Orthorhombic La2CuSn6 from first principles

The starting structure is a calculated one from the Alexandria database (agm005786031).

Method
Our DFT code relaxed the cell in r2SCAN, with our DFT code's soft PAW datasets, plane waves to 500 eV, Gaussian smearing of 0.1 eV. A copy was also relaxed with PBEsol (our DFT code) and the machine-learned potential SevenNet-l3i5.

Computing times, on virtual CPUs of a shared AMD EPYC server
Method | k-points | One run
r2SCAN (our DFT code) | 7×7×7 | 2.7 min on 1 CPU
r2SCAN (VASP) | 7×7×7 | not given
PBEsol (our DFT code) | 7×7×7 | 96 s on 1 CPU
MS-PBEl (VASP) | 7×7×7 | not given
r2SCAN+SOC (our DFT code) | 7×7×7 | 2.1 min on 4 CPUs
HSE06 (our DFT code) | 7×7×7 | 78 s on 16 CPUs
HISS (our DFT code) | 7×7×7 | 71 s on 16 CPUs
SevenNet-l3i5 | n/a | under 1 s on 1 CPU
One run is the wall time to compute the 9-atom cell from scratch, at fixed geometry with those k-points, plus any analysis of its bands, orbitals and charges, which differs between methods.

The density of states is a broadened average over interpolated bands, and can be 20% or more from the value at the Fermi level itself.

Structure
{"space_group": "Amm2 (No. 38)", "abc_angstrom": [4.54, 4.503, 23.825], "angles": [90, 90, 90], "sites": [["Cu", "2b", 0.5, 0, 0.4443], ["Sn", "2a", 0, 0, 0.3884], ["Sn", "2a", 0, 0, 0.2686], ["Sn", "2b", 0.5, 0, 0.8884], ["Sn", "2b", 0.5, 0, 0.7682], ["Sn", "2b", 0.5, 0, 0.5498], ["Sn", "2b", 0.5, 0, 0.1253], ["La", "2a", 0, 0, 0.9994], ["La", "2a", 0, 0, 0.6643]]}

Properties
Formation energy (eV/atom): r2SCAN gives −0.532, PBEsol gives −0.551, SevenNet-l3i5 gives −0.484
Volume per atom (Å³): r2SCAN gives 27.06, PBEsol gives 26.07, SevenNet-l3i5 gives 27.38
Bulk modulus (GPa): PBEsol gives 66
Density of states at E_F (states/eV per atom): r2SCAN gives 0.21, PBEsol gives 0.22
Shear modulus (GPa): PBEsol gives 42

It has no band gap in r2SCAN, and the states at the Fermi level are mainly Sn p and La d. It has none in HSE06 or HISS either. With 9×9×9 k-points in place of 7×7×7, r2SCAN gives a density of states at E_F of 0.25 states/eV per atom.

Stability
At 0 K, PBEsol finds no imaginary vibration at the zone centre, though SevenNet-l3i5 finds it unstable, with imaginary vibration at the zone centre (down to 39i cm⁻¹).